Relaxed structures: Mg2Cd3Hg3Se2Te6

In Mg2Cd3Hg3Se2Te6, every Mg atom was replaced by Zn or Sn. Each began in the structure of Mg2Cd3Hg3Se2Te6, and the atoms and the lattice relaxed within its symmetry.

Mg2Cd3Hg3Se2Te6 (P1), relaxed in HSE06 (VASP):
16
Lattice="-4.7526 2.2801 -6.9545 -8.4247 -2.2807 0.0011 -3.6699 4.5541 6.9523" pbc="T T T"
Cd -6.116 2.278 -4.669
Hg -10.483 2.285 -4.101
Te -10.231 -0.014 -2.469
Te -6.374 2.281 -1.846
Mg -7.776 -0.003 -1.161
Mg -7.798 4.558 -1.173
Hg -3.86 2.277 -0.523
Cd -12.281 4.555 -0.447
Se -3.72 0.004 1.012
Se -12.115 2.272 1.005
Te -8.252 -0.016 1.562
Te -8.243 4.57 1.558
Hg -9.723 2.28 2.304
Cd -5.682 4.545 2.796
Te -5.506 2.289 4.497
Te -10.027 2.27 5.123

Mg2Cd3Hg3Se2Te6 (P1), relaxed in PBEsol (VASP):
16
Lattice="-4.7204 2.2643 -6.898 -8.3626 -2.2654 -0.0025 -3.6403 4.5249 6.8934" pbc="T T T"
Cd -6.077 2.26 -4.623
Hg -10.422 2.265 -4.081
Te -10.155 -0.022 -2.47
Te -6.309 2.27 -1.83
Mg -7.712 -0.001 -1.158
Mg -7.745 4.529 -1.171
Hg -3.81 2.259 -0.511
Cd -12.175 4.527 -0.444
Se -3.69 0.001 1.005
Se -12.026 2.26 0.991
Te -8.212 -0.018 1.553
Te -8.194 4.544 1.551
Hg -9.661 2.268 2.292
Cd -5.653 4.515 2.758
Te -5.475 2.279 4.442
Te -9.93 2.255 5.091

Zn2Cd3Hg3Se2Te6 (P1), relaxed in PBEsol (VASP):
16
Lattice="-4.6663 2.2191 -6.8168 -8.269 -2.2207 -0.0012 -3.6006 4.4352 6.8137" pbc="T T T"
Cd -5.992 2.216 -4.589
Hg -10.254 2.218 -4.003
Te -9.971 -0.023 -2.356
Te -6.375 2.222 -1.8
Zn -7.647 -0.003 -1.124
Zn -7.672 4.441 -1.135
Hg -3.856 2.22 -0.557
Cd -12.103 4.433 -0.466
Se -3.646 0.006 0.972
Se -11.878 2.21 0.967
Te -8.048 -0.018 1.463
Te -8.033 4.454 1.462
Hg -9.524 2.221 2.268
Cd -5.538 4.426 2.752
Te -5.338 2.234 4.473
Te -9.945 2.212 5.048

Zn2Cd3Hg3Se2Te6 (P1), relaxed in r2SCAN (VASP):
16
Lattice="-4.7077 2.2391 -6.8754 -8.34 -2.2397 -0.0025 -3.6308 4.4745 6.8708" pbc="T T T"
Cd -6.052 2.237 -4.631
Hg -10.346 2.237 -4.042
Te -10.044 -0.024 -2.381
Te -6.435 2.249 -1.813
Zn -7.706 0.002 -1.127
Zn -7.748 4.487 -1.135
Hg -3.889 2.238 -0.586
Cd -12.203 4.47 -0.467
Se -3.677 0.005 0.975
Se -11.98 2.226 0.969
Te -8.12 -0.017 1.474
Te -8.103 4.495 1.479
Hg -9.608 2.242 2.292
Cd -5.578 4.461 2.771
Te -5.38 2.251 4.509
Te -10.032 2.233 5.096

Sn2Cd3Hg3Se2Te6 (P1), relaxed in PBEsol (VASP):
16
Lattice="-5.1694 2.8871 -6.5692 -8.7813 -1.5413 0.1837 -4.3179 4.3037 6.3082" pbc="T T T"
Cd -6.525 2.825 -4.415
Hg -11.979 3.63 -3.718
Te -11.042 1.536 -2.086
Sn -8.881 3.987 -1.985
Sn -8.311 -0.2 -1.821
Te -6.493 2.154 -1.693
Te -15.728 4.851 -1.656
Cd -13.293 5.5 -0.29
Hg -4.017 2.636 -0.106
Te -9.178 4.965 0.9
Te -8.868 0.521 1.071
Se -13.057 3.446 1.396
Se -3.967 0.503 1.495
Cd -6.749 5.105 2.278
Hg -10.025 2.839 2.377
Te -6.23 3.113 4.256

Sn2Cd3Hg3Se2Te6 (P1), relaxed in r2SCAN (VASP):
16
Lattice="-5.3348 2.9704 -6.6806 -9.0193 -1.5237 0.1804 -4.4442 4.3276 6.3619" pbc="T T T"
Cd -6.795 2.841 -4.537
Hg -12.384 3.679 -3.697
Te -11.377 1.591 -2.116
Sn -9.127 4.164 -1.994
Sn -8.506 -0.028 -1.878
Te -6.713 2.316 -1.754
Cd -13.748 5.594 -0.392
Hg -4.062 2.674 -0.073
Te -9.43 5.004 0.927
Te -9.03 0.428 1.095
Se -13.515 3.551 1.32
Se -4.042 0.504 1.471
Hg -10.171 2.775 2.323
Cd -6.933 5.143 2.284
Te -6.473 3.121 4.278
Te -10.903 2.114 4.887
